Relaxed structures: Rb2LiInF6

In Rb2LiInF6, one Rb atom in 8 was replaced by K, Ca or Sr. All runs used one cell of 40 atoms, in which the atoms and the lattice relaxed.

Rb2LiInF6 (Fm-3m), relaxed in r2SCAN+D3(BJ):
{"group": "Fm-3m", "cell": {"a": 8.335}, "sites": [["F", "24e", 0, 0, 0.2503], ["In", "4b", 0, 0, 0.5], ["Li", "4a", 0, 0, 0], ["Rb", "8c", 0.25, 0.25, 0.25]]}

K substituting for Rb in Rb2LiInF6 (Fm-3m), 1 in 8, relaxed in r2SCAN:
{"group": "P-43m", "cell": {"a": 8.361}, "sites": [["F", "12i", 0.0017, 0.2509, 0.2509], ["F", "12i", 0.2527, 0.2527, 0.5001], ["In", "4e", 0.2511, 0.2511, 0.2511], ["K", "1b", 0.5, 0.5, 0.5], ["Li", "4e", 0.2525, 0.2525, 0.7475], ["Rb", "1a", 0, 0, 0], ["Rb", "3c", 0, 0.5, 0.5], ["Rb", "3d", 0, 0, 0.5]]}

K substituting for Rb in Rb2LiInF6 (Fm-3m), 1 in 8, relaxed in PBEsol:
{"group": "P-43m", "cell": {"a": 8.369}, "sites": [["F", "12i", 0.0015, 0.2508, 0.2508], ["F", "12i", 0.2525, 0.2525, 0.5001], ["In", "4e", 0.251, 0.251, 0.251], ["K", "1b", 0.5, 0.5, 0.5], ["Li", "4e", 0.2523, 0.2523, 0.7477], ["Rb", "1a", 0, 0, 0], ["Rb", "3c", 0, 0.5, 0.5], ["Rb", "3d", 0, 0, 0.5]]}

K substituting for Rb in Rb2LiInF6 (Fm-3m), 1 in 8, relaxed in r2SCAN+D3(BJ):
{"group": "P-43m", "cell": {"a": 8.315}, "sites": [["F", "12i", 0.0007, 0.2508, 0.2508], ["F", "12i", 0.2527, 0.2527, 0.501], ["In", "4e", 0.251, 0.251, 0.251], ["K", "1b", 0.5, 0.5, 0.5], ["Li", "4e", 0.2522, 0.2522, 0.7478], ["Rb", "1a", 0, 0, 0], ["Rb", "3c", 0, 0.5, 0.5], ["Rb", "3d", 0, 0, 0.5]]}

Ca substituting for Rb in Rb2LiInF6 (Fm-3m), 1 in 8, spin-polarized, relaxed in r2SCAN (doubtful: the result may have an error that comes from the set-up or the analysis):
40
Lattice="0.0487 -8.2832 -0.0768 -8.2832 0.0487 0.0768 0.077 -0.077 -8.78" pbc="T T T"
F -6.161 -8.174 -8.736
F -4.181 -6.194 -8.736
F -1.954 -4.281 -8.72
F -8.122 -2.117 -8.643
In -3.962 -0.158 -8.564
Ca -6.101 -6.253 -7.259
F -7.871 -4.484 -6.761
Rb -2.016 -6.249 -6.588
Rb -1.929 -2.191 -6.591
Rb -6.155 -2.056 -6.512
F -7.78 -7.804 -6.391
F -4.66 -7.695 -6.362
F -4.55 -4.575 -6.391
Li -4.256 -8.099 -4.568
F -2.077 -4.164 -4.556
F -4.092 -2.142 -4.554
F 0.044 -2.043 -4.556
F -1.978 -0.028 -4.554
In -8.142 -8.189 -4.366
In -4.166 -4.213 -4.366
F 0.018 -6.174 -4.208
F -4.021 -6.255 -4.114
Li -8.186 -4.168 -4.11
F -6.229 -4.09 -4.131
F -6.149 -0.051 -4.038
F -4.024 -4.112 -2.266
Rb -2.121 -2 -2.272
F -0.008 -0.096 -2.266
Rb -6.091 -6.264 -2.197
Rb -2.038 -6.293 -2.179
F -0.07 -4.05 -2.181
Rb -6.11 -2.033 -2.103
F -4.096 -0.024 -1.907
Li -4.101 -4.166 -0.255
Li -8.238 0.03 -0.178
F -1.768 -8.246 -0.072
F -8.091 -6.179 -0.067
F -6.175 -4.264 -0.067
In 0.024 -4.144 -0.11
F -4.158 -2.304 0.005

Ca substituting for Rb in Rb2LiInF6 (Fm-3m), 1 in 8, spin-polarized, relaxed in PBEsol (doubtful: the result may have an error that comes from the set-up or the analysis):
40
Lattice="0.0438 -8.3093 -0.0634 -8.3093 0.0438 0.0634 0.0634 -0.0634 -8.7459" pbc="T T T"
F -1.722 -8.326 -8.705
F -6.227 -8.173 -8.715
F -4.228 -6.174 -8.715
F -1.972 -4.282 -8.638
F -4.119 -2.37 -8.641
F -8.163 -2.119 -8.574
In -4.002 -0.134 -8.586
Ca -6.119 -6.282 -7.251
F -7.866 -4.535 -6.729
Rb -2.026 -6.263 -6.562
Rb -1.976 -2.16 -6.565
Rb -6.182 -2.066 -6.499
F -7.778 -7.777 -6.363
F -4.638 -7.763 -6.384
F -4.624 -4.623 -6.363
F -1.936 -8.329 -4.635
F -2.105 -4.174 -4.578
F -4.116 -2.156 -4.571
F 0.038 -2.031 -4.578
Li -4.28 -8.121 -4.539
In -8.175 -8.208 -4.353
In -4.193 -4.226 -4.353
F -4.042 -6.271 -4.088
F 0.001 -6.191 -4.132
Li -8.205 -4.196 -4.1
F -6.254 -4.093 -4.068
F -6.174 -0.05 -4.025
F -4.017 -4.093 -2.253
Rb -2.124 -2.011 -2.303
F -0.042 -0.118 -2.253
Rb -6.115 -6.286 -2.195
Rb -2.057 -6.306 -2.155
F -0.109 -4.027 -2.162
Rb -6.139 -2.034 -2.092
F -4.081 -0.054 -1.991
Li -4.126 -4.166 -0.236
Li -8.279 0.035 -0.173
F -8.122 -6.201 -0.1
F -6.2 -4.279 -0.1
In 0.022 -4.157 -0.088

Ca substituting for Rb in Rb2LiInF6 (Fm-3m), 1 in 8, spin-polarized, relaxed in r2SCAN+D3(BJ) (doubtful: the result may have an error that comes from the set-up or the analysis):
40
Lattice="0.0476 -8.2563 -0.0669 -8.2563 0.0476 0.0669 0.0675 -0.0675 -8.6487" pbc="T T T"
F -6.154 -8.136 -8.617
F -4.18 -6.162 -8.617
F -1.968 -4.251 -8.574
F -8.112 -2.092 -8.507
In -3.962 -0.146 -8.457
Ca -6.087 -6.229 -7.129
F -7.868 -4.448 -6.61
Rb -2.022 -6.232 -6.486
Rb -1.945 -2.163 -6.499
Rb -6.131 -2.037 -6.419
F -7.778 -7.809 -6.335
F -4.639 -7.677 -6.259
F -4.507 -4.538 -6.335
F -2.058 -4.141 -4.485
F -4.075 -2.115 -4.476
F 0.033 -2.049 -4.485
F -1.992 -0.032 -4.476
Li -4.217 -8.099 -4.445
In -8.129 -8.171 -4.307
In -4.145 -4.187 -4.307
F 0.016 -6.154 -4.174
F -4.006 -6.226 -4.066
Li -8.17 -4.146 -4.122
F -6.209 -4.075 -4.107
F -6.138 -0.054 -3.999
Rb -6.087 -6.229 -2.176
F -4.02 -4.094 -2.215
F -0.063 -4.044 -2.151
Rb -2.103 -2.004 -2.225
F -0.013 -0.087 -2.215
Rb -2.029 -6.26 -2.143
Rb -6.104 -2.031 -2.076
F -4.078 -0.029 -1.941
Li -4.096 -4.154 -0.214
F -1.764 -8.213 -0.056
In 0.018 -4.125 -0.084
Li -8.21 0.036 -0.147
F -8.071 -6.157 -0.043
F -6.159 -4.245 -0.043
F -4.151 -2.295 0.011

Sr substituting for Rb in Rb2LiInF6 (Fm-3m), 1 in 8, spin-polarized, relaxed in r2SCAN:
{"group": "P-43m", "cell": {"a": 8.383}, "sites": [["F", "12i", 0.0019, 0.2533, 0.7467], ["F", "12i", 0.2651, 0.2651, 0.5019], ["In", "4e", 0.2497, 0.2497, 0.2497], ["Li", "4e", 0.2526, 0.2526, 0.7474], ["Rb", "1a", 0, 0, 0], ["Rb", "3c", 0, 0.5, 0.5], ["Rb", "3d", 0, 0, 0.5], ["Sr", "1b", 0.5, 0.5, 0.5]]}

Sr substituting for Rb in Rb2LiInF6 (Fm-3m), 1 in 8, spin-polarized, relaxed in PBEsol:
{"group": "P-43m", "cell": {"a": 8.387}, "sites": [["F", "12i", 0.0017, 0.2535, 0.7465], ["F", "12i", 0.2657, 0.2657, 0.5023], ["In", "4e", 0.2501, 0.2501, 0.2501], ["Li", "4e", 0.2529, 0.2529, 0.7471], ["Rb", "1a", 0, 0, 0], ["Rb", "3c", 0, 0.5, 0.5], ["Rb", "3d", 0, 0, 0.5], ["Sr", "1b", 0.5, 0.5, 0.5]]}

Sr substituting for Rb in Rb2LiInF6 (Fm-3m), 1 in 8, spin-polarized, relaxed in r2SCAN+D3(BJ):
{"group": "P-43m", "cell": {"a": 8.339}, "sites": [["F", "12i", 0.0032, 0.2531, 0.7469], ["F", "12i", 0.2647, 0.2647, 0.5024], ["In", "4e", 0.2494, 0.2494, 0.2494], ["Li", "4e", 0.2521, 0.2521, 0.7479], ["Rb", "1a", 0, 0, 0], ["Rb", "3c", 0, 0.5, 0.5], ["Rb", "3d", 0, 0, 0.5], ["Sr", "1b", 0.5, 0.5, 0.5]]}
